Relaxed structures: MgZrNi2

Films of MgZrNi2 with (110) faces were cut to different thicknesses. Each has the bulk's composition, and bare surfaces. The in-plane lattice was held at the bulk's, and all atoms relaxed.

MgZrNi2 (Fm-3m), relaxed in BEEF-vdW (VASP):
{"group": "Fm-3m", "cell": {"a": 6.279}, "sites": [["Mg", "4a", 0, 0, 0], ["Ni", "8c", 0.25, 0.25, 0.25], ["Zr", "4b", 0, 0, 0.5]]}

The (110) surface of MgZrNi2 (Fm-3m), 4.4 Å film, relaxed in r2SCAN (VASP):
8
Lattice="4.3875 0 0 0 6.2049 0 0 0 15.1836" pbc="T T F"
Mg 2.194 3.102 6.261
Zr 2.194 0 6.594
Ni 0 1.465 6.765
Ni 0 4.74 6.765
Ni 2.194 1.638 8.419
Ni 2.194 4.567 8.419
Zr 0 3.102 8.59
Mg 0 0 8.923

The (110) surface of MgZrNi2 (Fm-3m), 4.4 Å film, relaxed in PBEsol (GPAW):
8
Lattice="4.3644 0 0 0 6.1721 0 0 0 15.1836" pbc="T T F"
Mg 2.182 3.086 6.235
Zr 2.182 0 6.6
Ni 0 1.436 6.78
Ni 0 4.736 6.78
Ni 2.182 1.65 8.404
Ni 2.182 4.522 8.404
Zr 0 3.086 8.584
Mg 0 0 8.949

The (110) surface of MgZrNi2 (Fm-3m), 4.4 Å film, relaxed in BEEF-vdW (VASP):
8
Lattice="4.44 0 0 0 6.2792 0 0 0 15.1836" pbc="T T F"
Mg 2.22 3.14 6.25
Zr 2.22 0 6.614
Ni 0 1.495 6.702
Ni 0 4.784 6.702
Ni 2.22 1.645 8.481
Ni 2.22 4.635 8.481
Zr 0 3.14 8.57
Mg 0 0 8.933

The (110) surface of MgZrNi2 (Fm-3m), 6.6 Å film, relaxed in r2SCAN (VASP):
12
Lattice="4.3875 0 0 0 6.2049 0 0 0 17.3671" pbc="T T F"
Mg 2.194 3.102 6.331
Zr 2.194 0 6.558
Ni 0 1.536 6.678
Ni 0 4.669 6.678
Mg 0 0 8.684
Ni 2.194 1.523 8.684
Zr 0 3.102 8.684
Ni 2.194 4.682 8.684
Ni 0 1.536 10.689
Ni 0 4.669 10.689
Zr 2.194 0 10.809
Mg 2.194 3.102 11.036

The (110) surface of MgZrNi2 (Fm-3m), 6.6 Å film, relaxed in PBEsol (GPAW):
12
Lattice="4.3644 0 0 0 6.1721 0 0 0 17.3671" pbc="T T F"
Mg 2.182 3.086 6.326
Zr 2.182 0 6.577
Ni 0 1.527 6.683
Ni 0 4.645 6.683
Mg 0 0 8.684
Ni 2.182 1.524 8.684
Zr 0 3.086 8.684
Ni 2.182 4.648 8.684
Ni 0 1.527 10.684
Ni 0 4.645 10.684
Zr 2.182 0 10.79
Mg 2.182 3.086 11.041

The (110) surface of MgZrNi2 (Fm-3m), 6.6 Å film, relaxed in BEEF-vdW (VASP):
12
Lattice="4.44 0 0 0 6.2792 0 0 0 17.3671" pbc="T T F"
Mg 2.22 3.14 6.306
Zr 2.22 0 6.551
Ni 0 1.561 6.622
Ni 0 4.718 6.622
Mg 0 0 8.684
Ni 2.22 1.552 8.684
Zr 0 3.14 8.684
Ni 2.22 4.727 8.684
Ni 0 1.561 10.746
Ni 0 4.718 10.746
Zr 2.22 0 10.816
Mg 2.22 3.14 11.061

The (110) surface of MgZrNi2 (Fm-3m), 8.7 Å film, relaxed in r2SCAN (VASP):
16
Lattice="4.3875 0 0 0 6.2049 0 0 0 19.5507" pbc="T T F"
Mg 2.194 3.102 6.353
Zr 2.194 0 6.527
Ni 0 1.503 6.715
Ni 0 4.702 6.715
Ni 2.194 1.523 8.608
Ni 2.194 4.682 8.608
Zr 0 3.102 8.673
Mg 0 0 8.753
Mg 2.194 3.102 10.798
Zr 2.194 0 10.878
Ni 0 1.579 10.943
Ni 0 4.626 10.943
Ni 2.194 1.599 12.836
Ni 2.194 4.606 12.836
Zr 0 3.102 13.023
Mg 0 0 13.197

The (110) surface of MgZrNi2 (Fm-3m), 8.7 Å film, relaxed in PBEsol (GPAW):
16
Lattice="4.3644 0 0 0 6.1721 0 0 0 19.5507" pbc="T T F"
Mg 2.182 3.086 6.343
Zr 2.182 0 6.544
Ni 0 1.493 6.729
Ni 0 4.679 6.729
Ni 2.182 1.523 8.597
Ni 2.182 4.649 8.597
Zr 0 3.086 8.68
Mg 0 0 8.767
Mg 2.182 3.086 10.783
Zr 2.182 0 10.87
Ni 0 1.563 10.954
Ni 0 4.609 10.954
Ni 2.182 1.593 12.822
Ni 2.182 4.579 12.822
Zr 0 3.086 13.007
Mg 0 0 13.208

The (110) surface of MgZrNi2 (Fm-3m), 8.7 Å film, relaxed in BEEF-vdW (VASP):
16
Lattice="4.44 0 0 0 6.2792 0 0 0 19.5507" pbc="T T F"
Mg 2.22 3.14 6.308
Zr 2.22 0 6.528
Ni 0 1.533 6.635
Ni 0 4.746 6.635
Ni 2.22 1.551 8.613
Ni 2.22 4.728 8.613
Mg 0 0 8.729
Zr 0 3.14 8.652
Mg 2.22 3.14 10.822
Zr 2.22 0 10.899
Ni 0 1.588 10.938
Ni 0 4.691 10.938
Ni 2.22 1.606 12.916
Ni 2.22 4.673 12.916
Zr 0 3.14 13.023
Mg 0 0 13.243
